Relaxed structures: Ga3Al4P7

One point defect at a time was put into Ga3Al4P7: Ga-on-Al antisite (site 2 of 4); Ga vacancy (site 2 of 3); Cu interstitial. The perfect cell has 42 atoms. Its lattice was held, and the atoms relaxed.

Ga3Al4P7 (R3m), relaxed in PBEsol:
{"group": "R3m", "cell": {"a": 3.861, "c": 66.12}, "sites": [["Al", "3a", 0, 0, 0.0001], ["Al", "3a", 0, 0, 0.4286], ["Al", "3a", 0, 0, 0.5715], ["Al", "3a", 0, 0, 0.8571], ["Ga", "3a", 0, 0, 0.1428], ["Ga", "3a", 0, 0, 0.2858], ["Ga", "3a", 0, 0, 0.7143], ["P", "3a", 0, 0, 0.1071], ["P", "3a", 0, 0, 0.2501], ["P", "3a", 0, 0, 0.3928], ["P", "3a", 0, 0, 0.5357], ["P", "3a", 0, 0, 0.6786], ["P", "3a", 0, 0, 0.8213], ["P", "3a", 0, 0, 0.9643]]}

A neutral Ga-on-Al antisite (site 2 of 4) in Ga3Al4P7 (R3m), 42-atom cell, relaxed in PBEsol:
42
Lattice="-5.7921 3.3441 0 0 6.6882 0 1.9307 -1.1147 -22.0399" pbc="T T T"
P -3.862 2.23 -19.68
P 0 2.229 -19.68
P -1.931 5.573 -19.68
Ga 0 0 -18.895
Ga -1.931 3.344 -18.895
Ga -3.862 6.688 -18.895
P 0 0 -16.535
P -1.93 3.344 -16.535
P -3.861 6.688 -16.535
Al -1.931 1.115 -15.749
Al -3.861 4.459 -15.749
Al 0 4.459 -15.748
P -1.931 1.115 -13.378
P -3.862 4.459 -13.378
P 0 4.459 -13.377
Al -3.861 2.23 -12.588
Al 0 2.229 -12.588
Al -1.931 5.574 -12.588
P -3.86 2.23 -10.223
P 0 2.228 -10.223
P -1.931 5.574 -10.223
Ga -1.929 3.345 -9.438
Ga -3.863 6.689 -9.439
Ga 0 6.686 -9.438
P -1.927 3.347 -7.08
P -3.866 6.691 -7.08
P 0 6.683 -7.08
Al -1.931 1.115 -6.299
Al -3.862 4.459 -6.299
Ga 0 4.459 -6.296
P -1.931 1.115 -3.934
P -3.861 4.459 -3.934
P 0 4.459 -3.938
Ga 0 2.23 -3.152
Ga -1.93 5.573 -3.152
Ga -3.862 8.917 -3.152
P 0 2.23 -0.791
P -1.93 5.573 -0.791
P -3.862 8.917 -0.791
Al 0 0 -0.007
Al -1.931 3.344 -0.007
Al -3.861 6.688 -0.007

A neutral Ga vacancy (site 2 of 3) in Ga3Al4P7 (R3m), 42-atom cell, relaxed in PBEsol:
41
Lattice="-5.7921 3.3441 0 0 6.6882 0 1.9307 -1.1147 -22.0399" pbc="T T T"
P -3.863 2.23 -19.685
P 0 2.228 -19.679
P -1.929 5.574 -19.679
Ga 0.001 0 -18.875
Ga -1.931 3.344 -18.883
Ga -3.861 6.689 -18.883
P 0.001 -0.001 -16.501
P -1.931 3.343 -16.514
P -3.861 6.688 -16.514
Al -1.935 1.117 -15.702
Al -3.856 4.462 -15.702
Al 0 4.453 -15.702
P -1.94 1.12 -13.322
P 0.001 4.446 -13.321
P -3.85 4.465 -13.321
Al -3.882 2.241 -12.494
Al 0.001 2.204 -12.492
Al -1.908 5.586 -12.492
P 0.002 2.064 -10.117
P -4.004 2.312 -10.12
P -1.787 5.655 -10.117
Ga -1.931 3.343 -9.451
Ga -3.86 6.689 -9.451
P -0.003 0.002 -7.323
P -1.933 3.345 -7.088
P -3.863 6.69 -7.088
Al -1.881 1.086 -6.39
Al -3.915 4.43 -6.392
Al -0.002 4.52 -6.392
P -1.921 1.109 -3.99
P -3.872 4.453 -3.992
P -0.001 4.471 -3.992
Ga -3.861 2.229 -3.202
Ga 0 2.231 -3.202
Ga -1.932 5.572 -3.202
P -3.859 2.228 -0.822
P 0 2.233 -0.821
P -1.934 5.571 -0.821
Al -0.001 0 -0.03
Al -1.931 3.343 -0.021
Al -3.861 6.689 -0.021

A neutral Cu interstitial in Ga3Al4P7 (R3m), 42-atom cell, relaxed in PBEsol:
43
Lattice="-5.7921 3.3441 0 0 6.6882 0 1.9307 -1.1147 -22.0399" pbc="T T T"
P -0.05 2.2 -19.695
P -1.959 5.545 -19.691
P -3.9 8.908 -19.695
Ga -3.902 6.666 -18.974
Ga -1.969 3.321 -18.907
Ga -0.038 6.665 -18.907
P -3.908 6.67 -16.568
P -1.975 3.324 -16.546
P -0.044 6.669 -16.546
Al -3.904 4.42 -15.778
Al -0.064 4.45 -15.775
Al -1.957 7.792 -15.778
Cu -3.902 6.667 -14.159
P -3.901 4.403 -13.387
P -0.068 4.453 -13.381
P -1.941 7.798 -13.387
Al -0.01 2.224 -12.552
Al -2 5.568 -12.557
Al -3.9 8.862 -12.552
P -0.034 2.213 -10.208
P -1.978 5.556 -10.211
P -3.903 8.888 -10.208
Ga -1.971 3.323 -9.435
Ga -3.902 6.667 -9.415
Ga -0.041 6.666 -9.435
P -1.968 3.32 -7.082
P -3.896 6.663 -7.06
P -0.036 6.665 -7.082
Al -3.897 4.432 -6.293
Al -0.039 4.436 -6.297
Al -1.964 7.78 -6.293
P -3.899 4.433 -3.933
P -0.04 4.437 -3.936
P -1.967 7.781 -3.933
Ga -0.037 2.208 -3.154
Ga -1.969 5.551 -3.155
Ga -3.9 8.893 -3.154
P -0.039 2.21 -0.794
P -1.97 5.551 -0.794
P -3.903 8.894 -0.794
Al -1.972 3.321 -0.021
Al -3.9 6.665 -0.018
Al -0.04 6.668 -0.021
